Crystal record: Mo4Nb (I4/m)

Mo4Nb was derived from Mo4Cr (I4/m) by replacing Cr by Nb.

Structure relaxed by r2SCAN in the program VASP. Relaxed separately: PBEsol (Quantum ESPRESSO) and the machine-learned potential PET-OMat-S.

Computing times, on virtual CPUs of a shared Intel Xeon server
Method | k-points | One run
r2SCAN (VASP) | 12×12×12 | not given
r2SCAN (GPAW) | 12×12×12 | 7.4 min on 8 CPUs
PBEsol (Quantum ESPRESSO) | 12×12×12 | not given
TM (VASP) | 12×12×12 | not given
PET-OMat-S | n/a | under 1 s on 1 CPU
One run is the wall time to compute the 5-atom cell from scratch, at fixed geometry with those k-points, plus any analysis of its bands, orbitals and charges, which differs between methods.

The density of states is a broadened average over interpolated bands, and can be 20% or more from the value at the Fermi level itself.

The crystal is tetragonal (I4/m). Its primitive cell in extended XYZ format, in Å:
5
Lattice="-3.5572 3.5572 1.5909 3.5572 -3.5572 1.5909 3.5572 3.5572 -1.5909" pbc="T T T"
Nb 0 0 0
Mo 2.844 1.401 0
Mo 0.713 2.156 1.591
Mo 1.401 4.27 0
Mo 2.156 -0.713 1.591

Property | r2SCAN | PBEsol | PET-OMat-S
Formation energy (eV/atom) | −0.077 | −0.072 | −0.060
Volume per atom (Å³) | 16.10 | 15.74 | 16.25
Bulk modulus (GPa) | n/a | n/a | 234
Density of states at E_F (states/eV per atom) | 0.48 | 0.52 | n/a

It has no band gap in r2SCAN, and the states at the Fermi level are mainly Mo d.

At 0 K, PET-OMat-S finds no imaginary vibration in a supercell of 40 atoms.